Crystal record: BaCu2Al3 (P6/mmm)

The starting structure is a calculated one from the Alexandria database (agm002248562).

Method
Our DFT code relaxed the cell in r2SCAN, with our DFT code's soft PAW datasets, plane waves to 500 eV, Gaussian smearing of 0.1 eV. A copy was also relaxed with PBEsol (our DFT code).

Computing times, on virtual CPUs of a shared AMD EPYC server
Method | k-points | One run
r2SCAN (our DFT code) | 7×7×9 | 36 s on 1 CPU
PBEsol (our DFT code) | 7×7×9 | 19 s on 1 CPU
rMGGAC (VASP) | 7×7×9 | not given
SCAN (GPAW) | 7×7×9 | not given
HSE06 (our DFT code) | 6×6×7 | 43 s on 2 CPUs
One run is the wall time to compute the 6-atom cell from scratch, at fixed geometry with those k-points, plus any analysis of its bands, orbitals and charges, which differs between methods.

The plasma energy is the unscreened one, from the bands' slopes on the Fermi surface, which was sampled on a fine grid of its own, and not on the k-mesh. It is not the plasmon's energy, which is shifted by transitions between bands. Among metals that have been measured, Drude fits to optical data mostly come within 10% of such values for simple and noble metals. They are up to about 40% lower for transition metals and their compounds, and lower still for strongly correlated ones. The mean over directions is a root mean square. The resistivity is only the part that phonons cause in a perfect, ordered crystal, by the Boltzmann equation with harmonic phonons and no thermal expansion. In tests, half of 74 compounds measured 1.1 to 2 times r2SCAN's value, or 1.2 to 2.1 times PBEsol's, in part from their defects. A quarter measured more, carbides often several times as much, and a few about a third less than was computed. The mean over directions is the inverse of the mean conductivity, and is near a polycrystal's value.

Properties
Formation energy (eV/atom): r2SCAN gives −0.240, PBEsol gives −0.238
Volume per atom (Å³): r2SCAN gives 19.17, PBEsol gives 18.71
Resistivity from phonons at 300 K (mean over directions), in μΩ cm: r2SCAN gives 17.3, PBEsol gives 18.5
Drude plasma energy (mean over directions), in eV: r2SCAN gives 4.93, PBEsol gives 4.81

It has no band gap in r2SCAN. It has none in HSE06 either. BLYP in the program Quantum ESPRESSO disagrees on the volume per atom, giving 20.62 Å³.

Stability
At 0 K, r2SCAN finds no imaginary vibration in a supercell of 72 atoms.

Structure
data_BaCu2Al3
_symmetry_space_group_name_H-M 'P6/mmm'
_symmetry_Int_Tables_number 191
_cell_length_a 5.674
_cell_length_b 5.674
_cell_length_c 4.126
_cell_angle_alpha 90
_cell_angle_beta 90
_cell_angle_gamma 120
loop_
_atom_site_label
_atom_site_fract_x
_atom_site_fract_y
_atom_site_fract_z
Al1 0 0.5 0.5
Cu1 0.3333 0.6667 0
Ba1 0 0 0